Relaxed structures: Mg2GeSiN4

A uniaxial stress strained Mg2GeSiN4 along [100]. Positive strain is tensile. Indices refer to the conventional cell of the ordered crystal (Pc). The atoms and the rest of the lattice relaxed, so that the only stress is the imposed one.

Mg2GeSiN4 (Pc), -2% uniaxial strain along [100], relaxed in LDA (VASP):
{"group": "Pc", "cell": {"a": 4.947, "b": 6.545, "c": 5.359, "beta": 90.04}, "sites": [["Ge", "2a", 0.9991, 0.3734, 0.5706], ["Mg", "2a", 0.4858, 0.3673, 0.9185], ["Mg", "2a", 0.9887, 0.1217, 0.0852], ["N", "2a", 0.3694, 0.3471, 0.5466], ["N", "2a", 0.4064, 0.0906, 0.1103], ["N", "2a", 0.8482, 0.1434, 0.4388], ["N", "2a", 0.905, 0.3898, 0.9037], ["Si", "2a", 0.4994, 0.1213, 0.4262]]}

Mg2GeSiN4 (Pc), -1% uniaxial strain along [100], relaxed in LDA (VASP):
{"group": "Pc", "cell": {"a": 4.997, "b": 6.522, "c": 5.352, "beta": 90.04}, "sites": [["Ge", "2a", 0.9999, 0.3731, 0.5706], ["Mg", "2a", 0.4882, 0.3675, 0.9182], ["Mg", "2a", 0.9907, 0.1216, 0.0856], ["N", "2a", 0.3675, 0.3472, 0.5469], ["N", "2a", 0.4057, 0.0908, 0.1105], ["N", "2a", 0.8461, 0.1434, 0.4386], ["N", "2a", 0.9041, 0.3898, 0.9034], ["Si", "2a", 0.4998, 0.1214, 0.4262]]}

Mg2GeSiN4 (Pc), +1% uniaxial strain along [100], relaxed in LDA (VASP):
{"group": "Pc", "cell": {"a": 5.098, "b": 6.478, "c": 5.339, "beta": 90.04}, "sites": [["Ge", "2a", 0.0013, 0.3727, 0.5705], ["Mg", "2a", 0.4926, 0.3678, 0.9174], ["Mg", "2a", 0.9941, 0.1212, 0.0865], ["N", "2a", 0.364, 0.3473, 0.5474], ["N", "2a", 0.4047, 0.0913, 0.1108], ["N", "2a", 0.8421, 0.1434, 0.4383], ["N", "2a", 0.9026, 0.3898, 0.9028], ["Si", "2a", 0.5006, 0.1219, 0.4263]]}

Mg2GeSiN4 (Pc), +2% uniaxial strain along [100], relaxed in LDA (VASP):
{"group": "Pc", "cell": {"a": 5.149, "b": 6.459, "c": 5.334, "beta": 90.04}, "sites": [["Ge", "2a", 0.002, 0.3725, 0.5704], ["Mg", "2a", 0.4944, 0.368, 0.9171], ["Mg", "2a", 0.9955, 0.121, 0.0869], ["N", "2a", 0.3624, 0.3474, 0.5477], ["N", "2a", 0.4045, 0.0915, 0.1109], ["N", "2a", 0.8403, 0.1435, 0.4382], ["N", "2a", 0.902, 0.3897, 0.9025], ["Si", "2a", 0.5009, 0.1221, 0.4264]]}

Mg2GeSiN4 (Pc), +2% uniaxial strain along [100], other dimensions held, relaxed in LDA (VASP):
{"group": "Pc", "cell": {"a": 5.149, "b": 6.499, "c": 5.345, "beta": 90.04}, "sites": [["Ge", "2a", 0.0017, 0.3724, 0.5702], ["Mg", "2a", 0.4938, 0.3682, 0.9172], ["Mg", "2a", 0.9948, 0.1212, 0.0866], ["N", "2a", 0.3626, 0.3468, 0.5471], ["N", "2a", 0.405, 0.0911, 0.1109], ["N", "2a", 0.8406, 0.1437, 0.4388], ["N", "2a", 0.9027, 0.3902, 0.9026], ["Si", "2a", 0.5008, 0.1219, 0.4265]]}
